Relaxed structures: Cu3SbS4

In Cu3SbS4, one Cu atom in 12 (site 2 of 2) was replaced by Ga, In or Sn. All runs used one cell of 32 atoms, in which the atoms and the lattice relaxed.

Ga substituting for Cu (site 2 of 2) in Cu3SbS4 (Pmn21), 1 in 12, relaxed in r2SCAN:
32
Lattice="-0.009 6.5419 6.3221 -0.044 -6.5687 6.3503 7.5443 0.007 6.3039" pbc="T T T"
S 1.854 -2.166 5.265
S 3.757 1.122 5.322
S 1.63 4.195 5.626
S -0.011 -5.459 5.698
Cu 1.812 -4.2 6.309
Cu 0.122 -1.157 6.338
Cu 1.852 1.978 6.291
Sb 3.746 -1.085 6.413
S 3.769 5.472 8.502
S 1.98 -4.258 8.596
S -0.012 -1.206 8.642
S 7.424 -1.218 8.592
S 1.999 2.231 8.565
S 5.514 2.163 8.615
Cu 5.58 4.349 9.318
Cu 1.904 4.43 9.274
Cu 3.766 -5.516 9.38
Sb 7.491 1.043 9.504
S 3.766 -1.099 9.642
Sb 0.042 1.156 9.561
Cu 3.707 1.227 9.639
Cu 5.731 -2.347 9.675
Ga 1.808 -2.231 9.684
S 5.65 4.374 11.622
S 3.742 1.357 11.94
S 5.854 -2.361 11.971
S 7.433 1.034 11.959
Sb 3.781 -1.076 12.324
Cu 5.677 2.324 12.641
Cu 7.375 5.49 12.644
Cu 5.563 -4.527 12.681
S 5.598 2.215 14.928

Ga substituting for Cu (site 2 of 2) in Cu3SbS4 (Pmn21), 1 in 12, relaxed in PBEsol:
32
Lattice="-0.0044 6.4873 6.2625 -0.0509 -6.5214 6.2981 7.4852 0.0101 6.2467" pbc="T T T"
S 1.817 -2.16 5.209
S 3.728 1.125 5.284
S 1.61 4.143 5.568
S -0.022 -5.431 5.721
Cu 1.784 -4.173 6.244
Cu 1.833 1.961 6.221
Cu 0.104 -1.164 6.277
Sb 3.711 -1.089 6.388
S 2.035 -4.217 8.493
S -0.041 -1.216 8.548
S 7.358 -1.248 8.511
S 2.024 2.242 8.46
S 5.433 2.167 8.534
S 3.748 5.43 8.47
Cu 5.562 4.317 9.242
Cu 1.881 4.398 9.188
Cu 3.74 -5.478 9.323
Sb 7.452 1.048 9.407
S 3.753 -1.066 9.538
Sb 0.045 1.166 9.482
Cu 3.669 1.206 9.543
Cu 5.673 -2.323 9.579
Ga 1.791 -2.212 9.574
S 5.629 4.324 11.52
S 5.818 -2.375 11.844
S 3.706 1.385 11.803
S 7.367 1.012 11.898
Sb 3.746 -1.066 12.226
Cu 5.624 2.294 12.526
Cu 7.335 5.431 12.527
Cu 5.51 -4.497 12.581
S 5.506 2.207 14.782

Ga substituting for Cu (site 2 of 2) in Cu3SbS4 (Pmn21), 1 in 12, relaxed in HSE06:
32
Lattice="-0.0206 6.564 6.3437 -0.0299 -6.5983 6.3797 7.6077 -0.0116 6.331" pbc="T T T"
S 1.917 -2.174 5.34
S 3.798 1.079 5.334
S 0.01 -5.453 5.601
S 1.676 4.26 5.689
Cu 0.152 -1.114 6.345
Cu 1.927 1.989 6.316
Cu 1.842 -4.231 6.357
Sb 3.806 -1.091 6.442
S 3.77 5.44 8.451
S 7.534 -1.147 8.636
S 5.585 2.145 8.641
S 1.948 2.18 8.638
S 1.845 -4.334 8.722
S 0.015 -1.161 8.713
Cu 3.833 -5.626 9.415
Cu 1.928 4.421 9.365
Cu 5.571 4.367 9.37
Sb 7.493 1.046 9.528
Sb 0.022 1.143 9.568
Cu 5.827 -2.353 9.722
S 3.78 -1.189 9.707
Cu 3.737 1.173 9.679
Ga 1.798 -2.244 9.776
S 5.666 4.382 11.678
S 7.543 1.077 11.901
S 5.891 -2.329 12.047
S 3.764 1.267 12.022
Sb 3.825 -1.113 12.358
Cu 5.614 -4.546 12.685
Cu 5.732 2.301 12.668
Cu 7.403 5.522 12.667
S 5.695 2.179 14.998

In substituting for Cu (site 2 of 2) in Cu3SbS4 (Pmn21), 1 in 12, relaxed in r2SCAN:
32
Lattice="0.0184 6.6022 6.3691 -0.0007 -6.5898 6.3564 7.6175 0.0174 6.3736" pbc="T T T"
S 1.906 -2.176 5.317
S 3.827 1.126 5.376
S 0.023 -5.484 5.675
S 1.712 4.266 5.821
Cu 1.866 -4.256 6.286
Cu 0.129 -1.121 6.29
Cu 1.951 2.019 6.368
Sb 3.815 -1.088 6.454
S 1.967 -4.479 8.586
S 3.821 5.512 8.583
S 7.558 -1.196 8.681
S 5.588 2.239 8.668
S 2.039 2.253 8.655
Cu 3.866 -5.562 9.432
Cu 1.971 4.45 9.371
Cu 5.62 4.401 9.423
Sb 7.512 1.049 9.594
Sb 0.026 1.216 9.585
Cu 5.836 -2.308 9.732
In 1.818 -2.245 9.69
S 3.932 -1.018 9.719
Cu 3.795 1.292 9.713
S 5.763 4.434 11.727
S 5.963 -2.362 12.033
S 7.6 1.119 12.047
S 3.852 1.405 12.028
Sb 3.906 -1.038 12.411
Cu 5.676 -4.526 12.739
Cu 5.797 2.363 12.738
Cu 7.471 5.565 12.771
S 7.513 -1.081 14.955
S 5.661 2.312 15.026

In substituting for Cu (site 2 of 2) in Cu3SbS4 (Pmn21), 1 in 12, relaxed in PBEsol:
32
Lattice="0.016 6.5347 6.3017 -0.0029 -6.5383 6.3056 7.5659 0.0092 6.3117" pbc="T T T"
S 1.877 -2.173 5.269
S 3.803 1.128 5.329
S 0.018 -5.448 5.698
S 1.686 4.206 5.762
Cu 1.847 -4.228 6.237
Cu 0.116 -1.125 6.225
Cu 1.937 1.995 6.297
Sb 3.795 -1.091 6.425
S 2.001 -4.46 8.499
S 3.796 5.45 8.538
S 7.519 -1.235 8.596
S 2.06 2.241 8.552
S 5.497 2.236 8.568
Cu 1.947 4.395 9.282
Cu 5.602 4.359 9.334
Cu 3.839 -5.522 9.365
Sb 7.454 1.044 9.495
Sb 0.014 1.22 9.503
Cu 5.801 -2.295 9.623
In 1.801 -2.232 9.584
S 3.924 -1.008 9.597
Cu 3.762 1.254 9.615
S 5.746 4.363 11.611
S 5.94 -2.38 11.892
S 3.815 1.418 11.886
S 7.548 1.085 11.983
Sb 3.878 -1.04 12.301
Cu 5.634 -4.498 12.626
Cu 5.751 2.311 12.605
Cu 7.43 5.486 12.643
S 7.435 -1.103 14.798
S 5.56 2.283 14.861

In substituting for Cu (site 2 of 2) in Cu3SbS4 (Pmn21), 1 in 12, relaxed in HSE06:
32
Lattice="0.0162 6.6392 6.3889 -0.0006 -6.6333 6.3829 7.6663 0.0129 6.3954" pbc="T T T"
S 1.948 -2.177 5.369
S 3.854 1.086 5.391
S 0.026 -5.496 5.584
S 1.756 4.326 5.86
Cu 1.875 -4.279 6.301
Cu 0.151 -1.08 6.293
Cu 1.993 2.022 6.373
Sb 3.844 -1.097 6.481
S 3.831 5.51 8.537
S 1.882 -4.499 8.672
S 7.607 -1.138 8.715
S 1.995 2.224 8.708
S 5.67 2.221 8.716
Cu 1.986 4.479 9.433
Cu 3.916 -5.674 9.47
Cu 5.62 4.436 9.473
Sb 7.548 1.056 9.598
Sb 0.034 1.21 9.592
In 1.816 -2.257 9.767
Cu 5.903 -2.329 9.795
S 3.934 -1.083 9.79
Cu 3.817 1.26 9.763
S 5.763 4.46 11.779
S 7.656 1.157 11.975
S 5.972 -2.332 12.126
S 3.87 1.327 12.112
Sb 3.927 -1.068 12.442
Cu 5.695 -4.556 12.759
Cu 5.833 2.369 12.766
Cu 7.489 5.617 12.783
S 7.598 -1.033 15.052
S 5.769 2.285 15.104

Sn substituting for Cu (site 2 of 2) in Cu3SbS4 (Pmn21), 1 in 12, relaxed in r2SCAN:
32
Lattice="0.0595 6.6485 6.3832 -0.1408 -6.6324 6.3667 7.5525 0.1256 6.3253" pbc="T T T"
Sb 0.121 0.975 3.202
S 1.774 -2.121 5.221
S 3.755 1.172 5.378
S -0.086 -5.536 5.743
S 1.671 4.255 5.761
Cu 1.745 -4.224 6.136
Cu 0.001 -1.176 6.308
Cu 1.809 2.002 6.331
Sb 3.669 -1.068 6.43
S 2.355 -4.064 8.336
S 7.285 -1.185 8.641
S 2.029 2.317 8.61
S 3.78 5.621 8.62
S 5.619 2.275 8.704
Cu 1.892 4.547 9.296
Cu 5.594 4.463 9.414
Cu 3.686 -5.559 9.466
Sb 0.064 1.247 9.637
Sn 1.771 -2.212 9.678
S 3.803 -0.894 9.745
Cu 3.792 1.414 9.708
Cu 5.637 -2.293 9.767
S 5.677 4.536 11.719
S 7.391 1.152 12.027
S 3.823 1.51 11.987
S 5.762 -2.334 12.064
Sb 3.756 -0.94 12.451
Cu 5.483 -4.527 12.783
Cu 5.695 2.498 12.767
Cu 7.388 5.693 12.755
S 7.343 -0.996 14.961
S 5.601 2.35 15.079

Sn substituting for Cu (site 2 of 2) in Cu3SbS4 (Pmn21), 1 in 12, relaxed in PBEsol:
32
Lattice="0.0634 6.6392 6.3525 -0.1658 -6.5674 6.2781 7.4441 0.1706 6.2534" pbc="T T T"
Sb 0.157 0.975 3.15
S 1.716 -2.103 5.152
S 3.702 1.202 5.347
S 1.612 4.253 5.71
S -0.132 -5.436 5.779
Cu 1.708 -4.181 6.092
Cu -0.046 -1.17 6.2
Cu 1.779 2.035 6.267
Sb 3.605 -1.058 6.396
S 2.313 -4.04 8.266
S 7.158 -1.147 8.53
S 2.027 2.462 8.489
S 5.524 2.33 8.635
S 3.74 5.666 8.605
Cu 1.861 4.614 9.238
Cu 3.688 -5.465 9.378
Cu 5.523 4.482 9.357
Sn 1.675 -2.133 9.534
Cu 5.507 -2.223 9.62
S 3.725 -0.801 9.602
Sb 0.163 1.205 9.59
Cu 3.706 1.464 9.596
S 5.625 4.556 11.635
S 3.766 1.611 11.841
S 5.642 -2.29 11.879
S 7.29 1.205 11.909
Sb 3.652 -0.86 12.323
Cu 7.307 5.754 12.637
Cu 5.331 -4.405 12.66
Cu 5.622 2.533 12.681
S 7.128 -0.995 14.702
S 5.56 2.406 14.958

Sn substituting for Cu (site 2 of 2) in Cu3SbS4 (Pmn21), 1 in 12, relaxed in HSE06:
32
Lattice="0.0431 6.6537 6.3835 -0.1027 -6.6792 6.4103 7.6434 0.073 6.3602" pbc="T T T"
S 1.879 -2.139 5.277
S 3.811 1.117 5.387
S -0.022 -5.536 5.635
S 1.78 4.328 5.777
Cu 1.821 -4.212 6.24
Cu 0.082 -1.14 6.311
Cu 1.871 1.96 6.347
Sb 3.757 -1.085 6.442
S 2.13 -4.266 8.536
S 3.81 5.576 8.544
S 7.424 -1.184 8.668
S 1.984 2.222 8.687
S 5.643 2.207 8.715
Cu 1.903 4.537 9.329
Cu 3.778 -5.645 9.494
Cu 5.568 4.404 9.45
Sb 7.623 1.07 9.575
Sb 0.036 1.225 9.632
Sn 1.854 -2.246 9.749
Cu 5.81 -2.36 9.835
S 3.89 -1.017 9.803
Cu 3.805 1.329 9.772
S 5.719 4.502 11.752
S 7.509 1.136 12.031
S 3.841 1.352 12.099
S 5.867 -2.352 12.161
Sb 3.866 -1.033 12.496
Cu 5.579 -4.612 12.802
Cu 5.772 2.438 12.781
Cu 7.433 5.684 12.755
S 7.554 -1.023 15.099
S 5.708 2.274 15.123
